Relaxed structures: Sr2Nb2O7

A uniaxial stress strained Sr2Nb2O7 along [100]. Positive strain is tensile. The atoms and the rest of the lattice relaxed, so that the only stress is the imposed one.

Sr2Nb2O7 (Cmc21), relaxed in r2SCAN (VASP):
{"group": "Cmc2_1", "cell": {"a": 3.964, "b": 26.903, "c": 5.737}, "sites": [["Nb", "4a", 0, 0.3384, 0.5294], ["Nb", "4a", 0, 0.442, 0.9998], ["O", "4a", 0, 0.0486, 0.4742], ["O", "4a", 0, 0.1508, 0.9959], ["O", "4a", 0, 0.2858, 0.3169], ["O", "4a", 0, 0.2999, 0.7908], ["O", "4a", 0, 0.39, 0.2061], ["O", "4a", 0, 0.407, 0.698], ["O", "4a", 0, 0.4928, 0.2468], ["Sr", "4a", 0, 0.0516, 0.9982], ["Sr", "4a", 0, 0.2079, 0.5621]]}

Sr2Nb2O7 (Cmc21), -1% uniaxial strain along [100], relaxed in r2SCAN (VASP):
{"group": "Cmc2_1", "cell": {"a": 3.925, "b": 26.964, "c": 5.771}, "sites": [["Nb", "4a", 0, 0.3384, 0.5317], ["Nb", "4a", 0, 0.4415, 0.9999], ["O", "4a", 0, 0.0484, 0.4691], ["O", "4a", 0, 0.1502, 0.9938], ["O", "4a", 0, 0.2855, 0.3218], ["O", "4a", 0, 0.3005, 0.793], ["O", "4a", 0, 0.3896, 0.204], ["O", "4a", 0, 0.407, 0.6973], ["O", "4a", 0, 0.4924, 0.2424], ["Sr", "4a", 0, 0.051, 0.9996], ["Sr", "4a", 0, 0.2079, 0.5657]]}

Sr2Nb2O7 (Cmc21), -1% uniaxial strain along [100], relaxed in PBEsol (VASP):
{"group": "Cmc2_1", "cell": {"a": 3.912, "b": 26.939, "c": 5.72}, "sites": [["Nb", "4a", 0, 0.3391, 0.5267], ["Nb", "4a", 0, 0.4426, 0.0017], ["O", "4a", 0, 0.0477, 0.4736], ["O", "4a", 0, 0.1498, 0.9939], ["O", "4a", 0, 0.2865, 0.3123], ["O", "4a", 0, 0.2994, 0.7867], ["O", "4a", 0, 0.3913, 0.2135], ["O", "4a", 0, 0.4065, 0.7027], ["O", "4a", 0, 0.4935, 0.2485], ["Sr", "4a", 0, 0.0515, 0.0011], ["Sr", "4a", 0, 0.2102, 0.5575]]}

Sr2Nb2O7 (Cmc21), -2% uniaxial strain along [100], relaxed in r2SCAN (VASP):
{"group": "Cmc2_1", "cell": {"a": 3.885, "b": 27.002, "c": 5.813}, "sites": [["Nb", "4a", 0, 0.3384, 0.5348], ["Nb", "4a", 0, 0.4406, 0.9998], ["O", "4a", 0, 0.0483, 0.4629], ["O", "4a", 0, 0.1496, 0.9914], ["O", "4a", 0, 0.2851, 0.3281], ["O", "4a", 0, 0.3012, 0.796], ["O", "4a", 0, 0.3886, 0.2], ["O", "4a", 0, 0.4071, 0.6958], ["O", "4a", 0, 0.4917, 0.2379], ["Sr", "4a", 0, 0.0502, 0.0012], ["Sr", "4a", 0, 0.2076, 0.5705]]}

Sr2Nb2O7 (Cmc21), -2% uniaxial strain along [100], relaxed in PBEsol (VASP):
{"group": "Cmc2_1", "cell": {"a": 3.873, "b": 27.005, "c": 5.753}, "sites": [["Nb", "4a", 0, 0.3392, 0.5291], ["Nb", "4a", 0, 0.4421, 0.0021], ["O", "4a", 0, 0.0474, 0.4678], ["O", "4a", 0, 0.1491, 0.9915], ["O", "4a", 0, 0.2863, 0.3171], ["O", "4a", 0, 0.2999, 0.7887], ["O", "4a", 0, 0.391, 0.212], ["O", "4a", 0, 0.4065, 0.7025], ["O", "4a", 0, 0.4933, 0.2437], ["Sr", "4a", 0, 0.0509, 0.003], ["Sr", "4a", 0, 0.2103, 0.5608]]}

Sr2Nb2O7 (Cmc21), -3% uniaxial strain along [100], relaxed in r2SCAN (VASP):
{"group": "Cmc2_1", "cell": {"a": 3.845, "b": 27.022, "c": 5.863}, "sites": [["Nb", "4a", 0, 0.3382, 0.5385], ["Nb", "4a", 0, 0.4393, 0.9994], ["O", "4a", 0, 0.0484, 0.456], ["O", "4a", 0, 0.149, 0.989], ["O", "4a", 0, 0.2844, 0.3357], ["O", "4a", 0, 0.302, 0.7998], ["O", "4a", 0, 0.3869, 0.1938], ["O", "4a", 0, 0.4072, 0.6934], ["O", "4a", 0, 0.4905, 0.2331], ["Sr", "4a", 0, 0.0492, 0.0032], ["Sr", "4a", 0, 0.2069, 0.5763]]}

Sr2Nb2O7 (Cmc21), -3% uniaxial strain along [100], relaxed in PBEsol (VASP):
{"group": "Cmc2_1", "cell": {"a": 3.833, "b": 27.026, "c": 5.795}, "sites": [["Nb", "4a", 0, 0.339, 0.9673], ["Nb", "4a", 0, 0.4411, 0.4982], ["O", "4a", 0, 0.0472, 0.0396], ["O", "4a", 0, 0.1485, 0.512], ["O", "4a", 0, 0.2856, 0.1749], ["O", "4a", 0, 0.3009, 0.7066], ["O", "4a", 0, 0.3897, 0.2936], ["O", "4a", 0, 0.4067, 0.8003], ["O", "4a", 0, 0.4924, 0.2608], ["Sr", "4a", 0, 0.0501, 0.4958], ["Sr", "4a", 0, 0.2096, 0.9327]]}

Sr2Nb2O7 (Cmc21), -3% uniaxial strain along [100], other dimensions held, relaxed in r2SCAN (VASP):
{"group": "Cmc2_1", "cell": {"a": 3.845, "b": 26.904, "c": 5.737}, "sites": [["Nb", "4a", 0, 0.3378, 0.5344], ["Nb", "4a", 0, 0.4406, 0.999], ["O", "4a", 0, 0.0479, 0.4628], ["O", "4a", 0, 0.1496, 0.9885], ["O", "4a", 0, 0.284, 0.3289], ["O", "4a", 0, 0.3012, 0.7999], ["O", "4a", 0, 0.388, 0.1999], ["O", "4a", 0, 0.407, 0.6944], ["O", "4a", 0, 0.4917, 0.2415], ["Sr", "4a", 0, 0.0503, 0.9977], ["Sr", "4a", 0, 0.2067, 0.5712]]}

Sr2Nb2O7 (Cmc21), -3% uniaxial strain along [100], other dimensions held, relaxed in PBEsol (VASP):
{"group": "Cmc2_1", "cell": {"a": 3.833, "b": 26.869, "c": 5.689}, "sites": [["Nb", "4a", 0, 0.3384, 0.9694], ["Nb", "4a", 0, 0.4415, 0.4996], ["O", "4a", 0, 0.0471, 0.0346], ["O", "4a", 0, 0.1493, 0.513], ["O", "4a", 0, 0.2845, 0.1775], ["O", "4a", 0, 0.3006, 0.7034], ["O", "4a", 0, 0.3892, 0.2935], ["O", "4a", 0, 0.4068, 0.8025], ["O", "4a", 0, 0.4926, 0.2536], ["Sr", "4a", 0, 0.0507, 0.5009], ["Sr", "4a", 0, 0.2086, 0.9337]]}
